Relaxed structures: Sr2HfTiO6

In Sr2HfTiO6, every Ti atom was replaced by Zr or Sn. Each began in the structure of Sr2HfTiO6, and the atoms and the lattice relaxed within its symmetry.

Sr2HfZrO6 (P4/m), unstable to distortion according to a learned potential, relaxed in PBEsol (VASP):
{"group": "P4/m", "cell": {"a": 5.731, "c": 4.151}, "sites": [["Hf", "1d", 0.5, 0.5, 0.5], ["O", "1a", 0, 0, 0], ["O", "1c", 0.5, 0.5, 0], ["O", "4k", 0.1964, 0.3063, 0.5], ["Sr", "2e", 0, 0.5, 0], ["Zr", "1b", 0, 0, 0.5]]}

Sr2HfZrO6 (P4/m), held on the lattice of Sr2HfTiO6, relaxed in PBEsol (VASP):
{"group": "P4/m", "cell": {"a": 5.598, "c": 4.046}, "sites": [["Hf", "1d", 0.5, 0.5, 0.5], ["O", "1a", 0, 0, 0], ["O", "1c", 0.5, 0.5, 0], ["O", "4k", 0.1899, 0.3126, 0.5], ["Sr", "2e", 0, 0.5, 0], ["Zr", "1b", 0, 0, 0.5]]}
